Relaxed structures: In2GeSiO7

Biaxial strain was applied to In2GeSiO7 in the (010) plane. Positive strain is tensile. Indices refer to the conventional cell of the ordered crystal (Cm). The atoms and the rest of the lattice relaxed, so that the only stress is the imposed one.

In2GeSiO7 (Cm), -2% biaxial strain in the (010) plane, relaxed in PBEsol:
{"group": "Cm", "cell": {"a": 6.458, "b": 8.971, "c": 4.749, "beta": 101.97}, "sites": [["Ge", "2a", 0.244, 0, 0.3983], ["In", "4b", 0.0048, 0.3081, 0.9988], ["O", "2a", 0.0756, 0.5, 0.3102], ["O", "2a", 0.3773, 0, 0.7595], ["O", "2a", 0.4776, 0.5, 0.4363], ["O", "4b", 0.2468, 0.1729, 0.2213], ["O", "4b", 0.2721, 0.3489, 0.7834], ["Si", "2a", 0.2782, 0.5, 0.5885]]}

In2GeSiO7 (Cm), -1% biaxial strain in the (010) plane, relaxed in PBEsol:
{"group": "Cm", "cell": {"a": 6.524, "b": 8.869, "c": 4.797, "beta": 101.97}, "sites": [["Ge", "2a", 0.241, 0, 0.4018], ["In", "4b", 0.0042, 0.3075, 0.9994], ["O", "2a", 0.0802, 0.5, 0.3073], ["O", "2a", 0.3813, 0, 0.7552], ["O", "2a", 0.48, 0.5, 0.4474], ["O", "4b", 0.2462, 0.1719, 0.2188], ["O", "4b", 0.27, 0.3475, 0.7821], ["Si", "2a", 0.2769, 0.5, 0.5878]]}

In2GeSiO7 (Cm), +1% biaxial strain in the (010) plane, relaxed in PBEsol:
{"group": "Cm", "cell": {"a": 6.655, "b": 8.665, "c": 4.894, "beta": 101.97}, "sites": [["Ge", "2a", 0.2351, 0, 0.409], ["In", "4b", 0.0027, 0.3061, 0], ["O", "2a", 0.0901, 0.5, 0.3012], ["O", "2a", 0.3884, 0, 0.7466], ["O", "2a", 0.4846, 0.5, 0.469], ["O", "4b", 0.2449, 0.1702, 0.2153], ["O", "4b", 0.266, 0.3445, 0.7788], ["Si", "2a", 0.2747, 0.5, 0.586]]}

In2GeSiO7 (Cm), +2% biaxial strain in the (010) plane, relaxed in PBEsol:
{"group": "Cm", "cell": {"a": 6.721, "b": 8.565, "c": 4.943, "beta": 101.97}, "sites": [["Ge", "2a", 0.2328, 0, 0.4123], ["In", "4b", 0.002, 0.3053, 0.0001], ["O", "2a", 0.0943, 0.5, 0.2991], ["O", "2a", 0.3906, 0, 0.7432], ["O", "2a", 0.4864, 0.5, 0.4773], ["O", "4b", 0.2444, 0.1698, 0.2145], ["O", "4b", 0.2645, 0.3431, 0.7771], ["Si", "2a", 0.2742, 0.5, 0.5847]]}

In2GeSiO7 (Cm), +2% biaxial strain in the (010) plane, other dimensions held, relaxed in PBEsol:
{"group": "Cm", "cell": {"a": 6.721, "b": 8.767, "c": 4.943, "beta": 101.97}, "sites": [["Ge", "2a", 0.2316, 0, 0.4084], ["In", "4b", 0.002, 0.3077, 0.9995], ["O", "2a", 0.0952, 0.5, 0.3004], ["O", "2a", 0.3913, 0, 0.7406], ["O", "2a", 0.4871, 0.5, 0.4808], ["O", "4b", 0.2417, 0.1672, 0.2103], ["O", "4b", 0.2663, 0.3454, 0.7807], ["Si", "2a", 0.275, 0.5, 0.5888]]}
